Relaxed structures: TaNiGe

The crystal structure of TaNiGe was changed from Pnma to P4/nmm, Imm2 or P-62m. The composition was held, and the atoms and the lattice relaxed within each structure's symmetry.

TaNiGe (Pnma), relaxed in r2SCAN (VASP):
{"group": "Pnma", "cell": {"a": 6.268, "b": 3.744, "c": 7.156}, "sites": [["Ge", "4c", 0.214, 0.75, 0.6133], ["Ni", "4c", 0.1636, 0.25, 0.426], ["Ta", "4c", 0.0145, 0.25, 0.8239]]}

TaNiGe (Pnma), relaxed in PBEsol (GPAW):
{"group": "Pnma", "cell": {"a": 6.224, "b": 3.757, "c": 7.121}, "sites": [["Ge", "4c", 0.2147, 0.75, 0.6118], ["Ni", "4c", 0.1655, 0.25, 0.426], ["Ta", "4c", 0.0139, 0.25, 0.8213]]}

TaNiGe (Pnma), relaxed in LDA (VASP):
{"group": "Pnma", "cell": {"a": 6.18, "b": 3.724, "c": 7.064}, "sites": [["Ge", "4c", 0.2145, 0.75, 0.6119], ["Ni", "4c", 0.1652, 0.25, 0.426], ["Ta", "4c", 0.0142, 0.25, 0.8213]]}

TaNiGe (Pnma), relaxed in OFR2 (VASP):
{"group": "Pnma", "cell": {"a": 6.234, "b": 3.741, "c": 7.132}, "sites": [["Ge", "4c", 0.2135, 0.75, 0.6125], ["Ni", "4c", 0.1656, 0.25, 0.4253], ["Ta", "4c", 0.0141, 0.25, 0.8233]]}

TaNiGe (P4/nmm), relaxed in r2SCAN (VASP):
{"group": "P4/nmm", "origin": 2, "cell": {"a": 3.61, "c": 6.495}, "sites": [["Ge", "2c", 0.25, 0.25, 0.2331], ["Ni", "2a", 0.25, 0.75, 0], ["Ta", "2c", 0.25, 0.25, 0.6408]]}

TaNiGe (P4/nmm), relaxed in PBEsol (GPAW):
{"group": "P4/nmm", "origin": 2, "cell": {"a": 3.604, "c": 6.467}, "sites": [["Ge", "2c", 0.25, 0.25, 0.2344], ["Ni", "2a", 0.25, 0.75, 0], ["Ta", "2c", 0.25, 0.25, 0.642]]}

TaNiGe (P4/nmm), relaxed in LDA (VASP):
{"group": "P4/nmm", "origin": 2, "cell": {"a": 3.575, "c": 6.412}, "sites": [["Ge", "2c", 0.25, 0.25, 0.2337], ["Ni", "2a", 0.25, 0.75, 0], ["Ta", "2c", 0.25, 0.25, 0.6423]]}

TaNiGe (Imm2), relaxed in PBEsol (GPAW):
{"group": "Imm2", "cell": {"a": 3.869, "b": 6.297, "c": 6.873}, "sites": [["Ge", "4d", 0, 0.2224, 0.2985], ["Ni", "4d", 0, 0.3062, 0.6255], ["Ta", "2a", 0, 0, 0.9153], ["Ta", "2b", 0, 0.5, 0.9996]]}

TaNiGe (Imm2), relaxed in LDA (VASP):
{"group": "Imm2", "cell": {"a": 3.839, "b": 6.256, "c": 6.812}, "sites": [["Ge", "4d", 0, 0.223, 0.2983], ["Ni", "4d", 0, 0.3064, 0.6255], ["Ta", "2a", 0, 0, 0.9162], ["Ta", "2b", 0, 0.5, 0.9989]]}

TaNiGe (P-62m), relaxed in PBEsol (GPAW):
{"group": "P-62m", "cell": {"a": 6.238, "c": 3.728}, "sites": [["Ge", "1a", 0, 0, 0], ["Ge", "2d", "1/3", "2/3", 0.5], ["Ni", "3g", 0, 0.7513, 0.5], ["Ta", "3f", 0, 0.4201, 0]]}

TaNiGe (P-62m), relaxed in LDA (VASP):
{"group": "P-62m", "cell": {"a": 6.19, "c": 3.695}, "sites": [["Ge", "1a", 0, 0, 0], ["Ge", "2d", "1/3", "2/3", 0.5], ["Ni", "3g", 0, 0.7515, 0.5], ["Ta", "3f", 0, 0.4199, 0]]}

TaNiGe (P-62m), relaxed in OFR2 (VASP):
{"group": "P-62m", "cell": {"a": 6.241, "c": 3.72}, "sites": [["Ge", "1a", 0, 0, 0], ["Ge", "2d", "1/3", "2/3", 0.5], ["Ni", "3g", 0, 0.7508, 0.5], ["Ta", "3f", 0, 0.4192, 0]]}
